Crystal record: W3VN4 (Pm)

W3VN4 was modelled from W3MoN4 (Pm; itself made from WN by substitution) by replacing Mo by V.

How was it computed?
The geometry is from r2SCAN (500 eV cutoff) under symmetry constraints. Single-point runs followed with the hybrid HSE06. Values from PBEsol follow a separate relaxation.

Computing times, on virtual CPUs of a shared AMD EPYC server
Method | k-points | One run
r2SCAN | 8×14×6 | 96 s on 1 CPU
PBEsol | 8×14×6 | 88 s on 1 CPU
r2SCAN+SOC | 8×14×6 | 4.1 min on 2 CPUs
HSE06 | 7×11×5 | 3.2 min on 4 CPUs
HISS+SOC | 7×11×5 | 6.1 min on 16 CPUs
One run is the wall time to compute the 8-atom cell from scratch, at fixed geometry with those k-points, plus any analysis of its bands, orbitals and charges, which differs between methods.

The cell's proportions changed by 34% as it relaxed. HSE06 tends to make a metal's bands too wide and its moments too large, so a GGA is often nearer to measurement. The density of states is a broadened average over interpolated bands, and can be 20% or more from the value at the Fermi level itself.

What does the calculation predict?
Formation energy (eV/atom): r2SCAN gives −0.420, PBEsol gives −0.451
Volume per atom (Å³): r2SCAN gives 11.49, PBEsol gives 11.30
Bulk modulus (GPa): PBEsol gives 281
Density of states at E_F (states/eV per atom): r2SCAN gives 0.51, HSE06 gives 0.33, PBEsol gives 0.59
Shear modulus (GPa): PBEsol gives 65
Debye temperature from elasticity (K): PBEsol gives 349

It has no band gap in r2SCAN, and the states at the Fermi level are mainly W d and V d. It has none in HSE06 or HISS+SOC either. The machine-learned potential PET-MAD-S 1.6 disagrees on the shear modulus, giving 95 GPa.

What is known of its stability?
At 0 K, PBEsol finds an imaginary vibration in a supercell of 128 atoms, which may only come from too few k-points.

Where are the atoms?
The crystal is monoclinic (Pm). Its primitive cell in POSCAR format:
W3VN4
1.0
5.6624 0 -0.2032
0 3.022 0
-0.2256 0 5.3813
N V W
4 1 3
Direct
0.3822 0.5 0.9713
0.2107 0 0.5558
0.7829 0 0.0265
0.6395 0.5 0.4731
0.6826 0.5 0.8242
0.2977 0.5 0.3224
0.122 0 0.9293
0.8824 0 0.3973